Relaxed structures: Rb2PtI6

In Rb2PtI6, every Rb atom was replaced by Na, K or Cs. Each began in the structure of Rb2PtI6, and the atoms and the lattice relaxed within its symmetry.

Rb2PtI6 (Fm-3m), relaxed in PBE (GPAW):
{"group": "Fm-3m", "cell": {"a": 11.548}, "sites": [["I", "24e", 0, 0, 0.2351], ["Pt", "4a", 0, 0, 0], ["Rb", "8c", 0.25, 0.25, 0.25]]}

Na2PtI6 (Fm-3m), unstable to distortion according to a learned potential, relaxed in PBEsol (VASP):
{"group": "Fm-3m", "cell": {"a": 10.923}, "sites": [["I", "24e", 0, 0, 0.2433], ["Na", "8c", 0.25, 0.25, 0.25], ["Pt", "4a", 0, 0, 0]]}

Na2PtI6 (Fm-3m), unstable to distortion according to a learned potential, relaxed in PBE (GPAW):
{"group": "Fm-3m", "cell": {"a": 11.228}, "sites": [["I", "24e", 0, 0, 0.2406], ["Na", "8c", 0.25, 0.25, 0.25], ["Pt", "4a", 0, 0, 0]]}

K2PtI6 (Fm-3m), unstable to distortion according to a learned potential, relaxed in r2SCAN (VASP):
{"group": "Fm-3m", "cell": {"a": 11.272}, "sites": [["I", "24e", 0, 0, 0.2385], ["K", "8c", 0.25, 0.25, 0.25], ["Pt", "4a", 0, 0, 0]]}

K2PtI6 (Fm-3m), unstable to distortion according to a learned potential, relaxed in PBE (GPAW):
{"group": "Fm-3m", "cell": {"a": 11.4}, "sites": [["I", "24e", 0, 0, 0.2378], ["K", "8c", 0.25, 0.25, 0.25], ["Pt", "4a", 0, 0, 0]]}

Cs2PtI6 (Fm-3m), held on the lattice of Rb2PtI6, relaxed in r2SCAN (VASP):
{"group": "Fm-3m", "cell": {"a": 11.376}, "sites": [["Cs", "8c", 0.25, 0.25, 0.25], ["I", "24e", 0, 0, 0.2369], ["Pt", "4a", 0, 0, 0]]}

Cs2PtI6 (Fm-3m), held on the lattice of Rb2PtI6, relaxed in PBEsol (VASP):
{"group": "Fm-3m", "cell": {"a": 11.144}, "sites": [["Cs", "8c", 0.25, 0.25, 0.25], ["I", "24e", 0, 0, 0.2398], ["Pt", "4a", 0, 0, 0]]}

Cs2PtI6 (Fm-3m), held on the lattice of Rb2PtI6, relaxed in PBE (GPAW):
{"group": "Fm-3m", "cell": {"a": 11.551}, "sites": [["Cs", "8c", 0.25, 0.25, 0.25], ["I", "24e", 0, 0, 0.2352], ["Pt", "4a", 0, 0, 0]]}
